Crystal record: Ba2Mg6Si3 (P-62m)

Ba2Mg6Si3 was built from Ba2Mg6Ge3 (P-62m) by replacing Ge by Si.

Method
Structure relaxed by r2SCAN in the program VASP. Also run on that structure: the hybrid HSE06 (VASP). Relaxed separately: PBEsol (VASP) and the machine-learned potential SevenNet-l3i5.

Computing times, on virtual CPUs of a shared Intel Xeon server
Method | k-points | One run
r2SCAN (VASP) | 4×4×7 | 4 min on 1 CPU
PBEsol (VASP) | 4×4×7 | 2.3 min on 1 CPU
SCAN+rVV10 (VASP) | 4×4×7 | 5.9 min on 1 CPU
LAK (VASP) | 4×4×7 | 3.1 min on 2 CPUs
HSE06 (VASP) | 4×4×8 | 9.6 min on 8 CPUs
SevenNet-l3i5 | n/a | under 1 s on 1 CPU
One run is the wall time to compute the 11-atom cell from scratch, at fixed geometry with those k-points, plus any analysis of its bands, orbitals and charges, which differs between methods. HSE06 (VASP) takes its exact exchange from every second k-point along each axis.

Optical values are for the mean permittivity over polarisations, from direct transitions, broadened by 0.1 eV or more, and lack excitons, local fields and phonons. They have a k-mesh of their own (6×6×10), which can leave them a few per cent off. Free electrons have Gaussian fillings of 0.2 eV here, and an assumed damping of 0.1 eV. In tests on known metals, the reflectance of orange or red light was typically 5 points off, but up to 30 in coloured ones such as copper and gold. In tests on known crystals, the index and extinction at 193 nm were typically 0.1 off, and at times 0.6. HSE06 tends to make a metal's bands too wide and its moments too large, so a GGA is often nearer to measurement. The density of states is a broadened average over interpolated bands, and can be 20% or more from the value at the Fermi level itself.

Structure
{"space_group": "P-62m (No. 189)", "abc_angstrom": [8.451, 8.451, 4.604], "angles": [90, 90, 120], "sites": [["Mg", "3f", 0, 0.2033, 0], ["Mg", "3g", 0, 0.7031, 0.5], ["Si", "3g", 0, 0.3648, 0.5], ["Ba", "2c", 0.3333, 0.6667, 0]]}

Stability
At 0 K, SevenNet-l3i5 finds no imaginary vibration in a supercell of 22 atoms.

Properties
Property | Method and value
Formation energy (eV/atom) | r2SCAN gives −0.272, PBEsol gives −0.252, SevenNet-l3i5 gives −0.212
Volume per atom (Å³) | r2SCAN gives 25.89, PBEsol gives 25.20, SevenNet-l3i5 gives 26.48
Reflectance at 589 nm (%) | r2SCAN gives 49.4, PBEsol gives 56.2
Refractive index at 589 nm | r2SCAN gives 4.29, PBEsol gives 3.72
Extinction coefficient at 193 nm | r2SCAN gives 1.68, PBEsol gives 1.64
Bulk modulus (GPa) | SevenNet-l3i5 gives 37
Density of states within 0.4 eV of E_F (states/eV per atom) | r2SCAN gives 0.36, HSE06 gives 0.30, PBEsol gives 0.40

It has no band gap in r2SCAN, and the states at the Fermi level are mainly Si p and Mg p. It has none in HSE06 either.